Relaxed structures: PtS

In PtS, every S atom was replaced by O or Se. Each began in the structure of PtS, and the atoms and the lattice relaxed within its symmetry.

PtS (P42/mmc), relaxed in vdW-DF3-opt1 (Quantum ESPRESSO):
{"group": "P4_2/mmc", "cell": {"a": 3.48, "c": 6.121}, "sites": [["Pt", "2c", 0, 0.5, 0], ["S", "2e", 0, 0, 0.25]]}

PtO (P42/mmc), relaxed in r2SCAN (VASP):
{"group": "P4_2/mmc", "cell": {"a": 3.128, "c": 5.302}, "sites": [["O", "2e", 0, 0, 0.25], ["Pt", "2c", 0, 0.5, 0]]}

PtO (P42/mmc), relaxed in vdW-DF3-opt1 (Quantum ESPRESSO):
{"group": "P4_2/mmc", "cell": {"a": 3.105, "c": 5.329}, "sites": [["O", "2e", 0, 0, 0.25], ["Pt", "2c", 0, 0.5, 0]]}

PtSe (P42/mmc), relaxed in r2SCAN (VASP):
{"group": "P4_2/mmc", "cell": {"a": 3.669, "c": 6.434}, "sites": [["Pt", "2c", 0, 0.5, 0], ["Se", "2e", 0, 0, 0.25]]}

PtSe (P42/mmc), relaxed in PBEsol (VASP):
{"group": "P4_2/mmc", "cell": {"a": 3.651, "c": 6.396}, "sites": [["Pt", "2c", 0, 0.5, 0], ["Se", "2e", 0, 0, 0.25]]}

PtSe (P42/mmc), relaxed in LDA (Quantum ESPRESSO):
{"group": "P4_2/mmc", "cell": {"a": 3.61, "c": 6.374}, "sites": [["Pt", "2c", 0, 0.5, 0], ["Se", "2e", 0, 0, 0.25]]}

PtSe (P42/mmc), relaxed in vdW-DF3-opt1 (Quantum ESPRESSO):
{"group": "P4_2/mmc", "cell": {"a": 3.652, "c": 6.453}, "sites": [["Pt", "2c", 0, 0.5, 0], ["Se", "2e", 0, 0, 0.25]]}

PtSe (P42/mmc), held on the lattice of PtS, relaxed in r2SCAN (VASP):
{"group": "P4_2/mmc", "cell": {"a": 3.496, "c": 6.111}, "sites": [["Pt", "2c", 0, 0.5, 0], ["Se", "2e", 0, 0, 0.25]]}

PtSe (P42/mmc), held on the lattice of PtS, relaxed in PBEsol (VASP):
{"group": "P4_2/mmc", "cell": {"a": 3.474, "c": 6.068}, "sites": [["Pt", "2c", 0, 0.5, 0], ["Se", "2e", 0, 0, 0.25]]}

PtSe (P42/mmc), held on the lattice of PtS, relaxed in LDA (Quantum ESPRESSO):
{"group": "P4_2/mmc", "cell": {"a": 3.442, "c": 6.048}, "sites": [["Pt", "2c", 0, 0.5, 0], ["Se", "2e", 0, 0, 0.25]]}

PtSe (P42/mmc), held on the lattice of PtS, relaxed in vdW-DF3-opt1 (Quantum ESPRESSO):
{"group": "P4_2/mmc", "cell": {"a": 3.48, "c": 6.12}, "sites": [["Pt", "2c", 0, 0.5, 0], ["Se", "2e", 0, 0, 0.25]]}
